Computed properties of RbCaVI4Cl2 (C2)

This crystal was built from RbCaVCl6 (P312) by replacing 66.7% of the Cl by I in an ordered pattern.

How was it computed?
We optimised the atoms and lattice with plane-wave r2SCAN in VASP, keeping the symmetry. We then ran the hybrid HSE06 (VASP) on the result. For comparison we relaxed it with PBEsol (VASP).

Computing times, on virtual CPUs of a shared Intel Xeon server
Method | k-points | One run
r2SCAN (VASP) | 6×6×5 | not given
r2SCAN (GPAW) | 6×6×5 | 11 min on 8 CPUs
PBEsol (VASP) | 6×6×5 | not given
mBEEF (VASP) | 6×6×5 | not given
HSE06 (VASP) | 3×3×3 | not given
One run is the wall time to compute the 9-atom cell from scratch, at fixed geometry with those k-points, plus any analysis of its bands, orbitals and charges, which differs between methods.

Spin-orbit coupling is left out of the properties listed below, though the crystal holds I. The formation energy's elemental references include the I2 molecule. The spins were started parallel, and another order may lie lower.

Where are the atoms?
The crystal is monoclinic (C2). Its primitive cell in POSCAR format:
RbCaVI4Cl2
1.0
7.038 0 -0.4258
-3.519 6.5066 0.2129
-0.4515 0 7.8555
I Cl Ca V Rb
4 2 1 1 1
Direct
0.4033 0.0179 0.7214
0.6885 0.6127 0.7317
0.9242 0.6127 0.2683
0.6146 0.0179 0.2786
0.9824 0.3419 0.6555
0.3595 0.3419 0.3445
0.322 0.644 0.5
0.6605 0.321 0.5
0.045 0.0899 0

What does the calculation predict?
Property | Method and value
Band gap (eV) | r2SCAN gives 0.76, HSE06 gives 2.24, PBEsol gives 0.00
Formation energy (eV/atom) | r2SCAN gives −1.676, PBEsol gives −1.435
Spin moment per atom (μB) | r2SCAN gives 0.22, HSE06 gives 0.22, PBEsol gives 0.22
Volume per atom (Å³) | r2SCAN gives 39.83, PBEsol gives 37.97

In r2SCAN the valence edge is mainly V d and I p; the conduction edge is mainly V d. PBEsol+DMFT in the program w2dynamics has no result, as its self-consistent loop didn't settle.

What is known of its stability?
At 0 K, the machine-learned potential PET-OMat-S finds no imaginary vibration in a supercell of 72 atoms. Its r2SCAN energy of mixing from RbCaVCl6 and RbCaVI6 in the P312 structure is −25 meV/atom.